Ag2BiPO6 (R3)

Ag2BiPO6 was modelled from Ag2BiSbO6 (R3; itself made from AgSbO3 by substitution) by replacing Sb by P.

Structure relaxed by LDA in the program VASP. Relaxed separately: the machine-learned potential MACE-MPA-0.

Computing times, on virtual CPUs of a shared server
Method | k-points | One run
LDA (VASP) | 7×7×7 | 3.4 min on 2 CPUs
MS2 (VASP) | 7×7×7 | 4 min on 6 CPUs
MACE-MPA-0 | n/a | under 1 s on 1 CPU
One run is the wall time to compute the 10-atom cell from scratch, at fixed geometry with those k-points, plus any analysis of its bands, orbitals and charges, which differs between methods.

A machine-learned potential finds that this structure, once disturbed, distorts and gains at least 15 meV per atom. The density of states is a broadened average over interpolated bands, and can be 20% or more from the value at the Fermi level itself. The orbitals' densities at the program's own Fermi level add up to more than the LDA density of states. Two such values in three are over 10% too low, and some by half. The formation energy's elemental references include orthorhombic P. A review of the runs doubts the density of states from LDA (VASP) and MS2 (VASP), as the average over energy may be far from the value at the Fermi level itself, and can even change the other way.

{"space_group": "R3 (No. 146, hexagonal axes)", "abc_angstrom": [5.252, 5.252, 15.229], "angles": [90, 90, 120], "sites": [["O", "9b", 0.3892, 0.3109, 0.2338], ["O", "9b", 0.3957, 0.0814, 0.0981], ["Ag", "3a", 0, 0, 0.6332], ["Ag", "3a", 0, 0, 0.3719], ["P", "3a", 0, 0, 0.8368], ["Bi", "3a", 0, 0, 0.1628]]}

At 0 K, MACE-MPA-0 finds almost no stiffness against one strain.

Property | Method and value
Formation energy (eV/atom) | LDA gives −1.211, MACE-MPA-0 gives −1.074
Volume per atom (Å³) | LDA gives 12.13, MACE-MPA-0 gives 13.45
Density of states at E_F (states/eV per atom) | LDA gives 0.18

It has no band gap in LDA, and the states at the Fermi level are mainly Ag d and O p.